Relaxed structures: Al8As7Sb

In Al8As7Sb, one Al atom in 16 (site 6 of 6) was replaced by Si or Hg. All runs used one cell of 32 atoms, in which the atoms and the lattice relaxed.

Al8As7Sb (Pmm2), relaxed in r2SCAN (VASP):
{"group": "Pmm2", "cell": {"a": 4.06, "b": 8.126, "c": 11.463}, "sites": [["Al", "1c", 0.5, 0, 0.0003], ["Al", "1c", 0.5, 0, 0.5044], ["Al", "1d", 0.5, 0.5, 0.501], ["Al", "1d", 0.5, 0.5, 0.9841], ["Al", "2g", 0, 0.2376, 0.2575], ["Al", "2g", 0, 0.2478, 0.7473], ["As", "1a", 0, 0, 0.125], ["As", "1a", 0, 0, 0.6249], ["As", "1b", 0, 0.5, 0.6251], ["As", "2h", 0.5, 0.2447, 0.8698], ["As", "2h", 0.5, 0.2462, 0.3802], ["Sb", "1b", 0, 0.5, 0.1254]]}

Si substituting for Al (site 6 of 6) in Al8As7Sb (Pmm2), 1 in 16, relaxed in r2SCAN (VASP):
32
Lattice="8.175 0 0 0 -8.1025 -0.0054 -4.0875 -0.0076 -11.3767" pbc="T T T"
Al -0.003 -4.041 -11.205
Al 4.091 -4.041 -11.205
As 0.017 -6.126 -9.917
As 4.07 -6.126 -9.917
As 0.004 -1.988 -9.884
As 4.084 -1.988 -9.884
Al -2.044 -6.096 -8.532
Al 2.044 -6.101 -8.505
Al -2.044 -2.013 -8.505
Al 2.044 -2.016 -8.499
As -2.044 -8.104 -7.111
As -2.044 -4.056 -7.106
As 2.044 -4.052 -7.096
As 2.044 -0.015 -7.091
Al -0.002 -4.054 -5.692
Al 4.09 -4.054 -5.692
Al -0.004 -0.004 -5.733
Al 4.092 -0.004 -5.733
As 0.008 -6.111 -4.327
As 4.079 -6.111 -4.327
As 0.014 -1.997 -4.281
As 4.074 -1.997 -4.281
Al 6.131 -6.179 -2.982
Si 6.131 -1.923 -2.981
Al 2.044 -6.189 -2.936
Al 2.044 -1.923 -2.913
Sb 6.131 -4.022 -1.461
As 6.131 -0.03 -1.455
Sb 2.044 -4.059 -1.426
As 2.044 -0.001 -1.406
Al 0.005 -0.016 -0.006
Al 4.083 -0.016 -0.006

Si substituting for Al (site 6 of 6) in Al8As7Sb (Pmm2), 1 in 16, relaxed in PBEsol (VASP):
32
Lattice="8.1849 0 0 0 -8.1064 -0.0052 -4.0924 -0.0073 -11.3642" pbc="T T T"
Al -0.003 -4.041 -11.193
Al 4.096 -4.041 -11.193
As 0.022 -6.132 -9.908
As 4.07 -6.132 -9.908
As 0.004 -1.987 -9.871
As 4.088 -1.987 -9.871
Al -2.046 -6.098 -8.534
Al 2.046 -6.104 -8.491
Al -2.046 -2.013 -8.497
Al 2.046 -2.017 -8.489
As -2.046 -8.104 -7.107
As -2.046 -4.06 -7.103
As 2.046 -4.051 -7.083
As 2.046 -0.017 -7.077
Al -0.006 -4.053 -5.686
Al 4.099 -4.053 -5.686
Al -0.009 -0.004 -5.726
Al 4.101 -0.004 -5.726
As 0.009 -6.111 -4.322
As 4.084 -6.111 -4.322
As 0.003 -1.997 -4.271
As 4.089 -1.997 -4.271
Al 6.139 -6.183 -2.98
Si 6.139 -1.927 -2.974
Al 2.046 -6.193 -2.934
Al 2.046 -1.922 -2.91
Sb 6.139 -4.023 -1.461
As 6.139 -0.034 -1.455
Sb 2.046 -4.062 -1.426
As 2.046 -0.001 -1.401
Al 0.002 -0.019 -0.009
Al 4.09 -0.019 -0.009

Hg substituting for Al (site 6 of 6) in Al8As7Sb (Pmm2), 1 in 16, relaxed in r2SCAN (VASP):
32
Lattice="8.1315 0 0 0 -8.0751 -0.0131 -4.0658 -0.0184 -11.636" pbc="T T T"
Al -4.032 -8.061 -11.624
Al -0.034 -8.061 -11.624
Al -0.038 -4.063 -11.418
Al 4.104 -4.063 -11.418
As -0.045 -6.112 -10.091
As 4.11 -6.112 -10.091
As -0.009 -1.983 -10.12
As 4.075 -1.983 -10.12
Al 2.033 -6.086 -8.753
Al -2.033 -2.014 -8.683
Al 2.033 -2.016 -8.711
Al -2.033 -6.082 -8.638
As 2.033 -8.069 -7.334
As 2.033 -4.076 -7.331
As -2.033 -4.039 -7.249
As -2.033 -0.026 -7.241
Al 0.03 -4.054 -5.863
Al 4.036 -4.054 -5.863
Al 0.029 -0.024 -5.894
Al 4.037 -0.024 -5.894
As 0.103 -2.016 -4.509
As 3.962 -2.016 -4.509
As 0.016 -6.108 -4.449
As 4.05 -6.108 -4.449
Al 6.099 -6.182 -3.073
Al 2.033 -6.173 -3.009
Al 2.033 -1.919 -3.024
Hg 6.099 -1.891 -3.02
Sb 2.033 -4.037 -1.484
As 2.033 -0.012 -1.459
Sb 6.099 -4.129 -1.382
As 6.099 -7.94 -1.33

Hg substituting for Al (site 6 of 6) in Al8As7Sb (Pmm2), 1 in 16, relaxed in PBEsol (VASP):
32
Lattice="8.1325 0 0 0 -8.0718 -0.0127 -4.0662 -0.0178 -11.6389" pbc="T T T"
Al -4.031 -8.056 -11.631
Al -0.035 -8.056 -11.631
Al -0.037 -4.062 -11.424
Al 4.103 -4.062 -11.424
As -0.048 -6.112 -10.093
As 4.114 -6.112 -10.093
As -0.008 -1.979 -10.126
As 4.075 -1.979 -10.126
Al 2.033 -6.083 -8.761
Al -2.033 -2.012 -8.689
Al 2.033 -2.015 -8.715
Al -2.033 -6.079 -8.634
As 2.033 -8.065 -7.335
As 2.033 -4.074 -7.333
As -2.033 -4.034 -7.249
As -2.033 -0.028 -7.239
Al 0.031 -4.05 -5.863
Al 4.035 -4.05 -5.863
Al 0.03 -0.027 -5.893
Al 4.036 -0.027 -5.893
As 0.018 -6.104 -4.451
As 4.048 -6.104 -4.451
As 0.09 -2.016 -4.496
As 3.976 -2.016 -4.496
Al 6.099 -6.18 -3.078
Al 2.033 -6.17 -3.008
Al 2.033 -1.918 -3.025
Hg 6.099 -1.883 -3.013
Sb 2.033 -4.035 -1.486
As 2.033 -0.013 -1.459
Sb 6.099 -4.122 -1.391
As 6.099 -7.943 -1.334
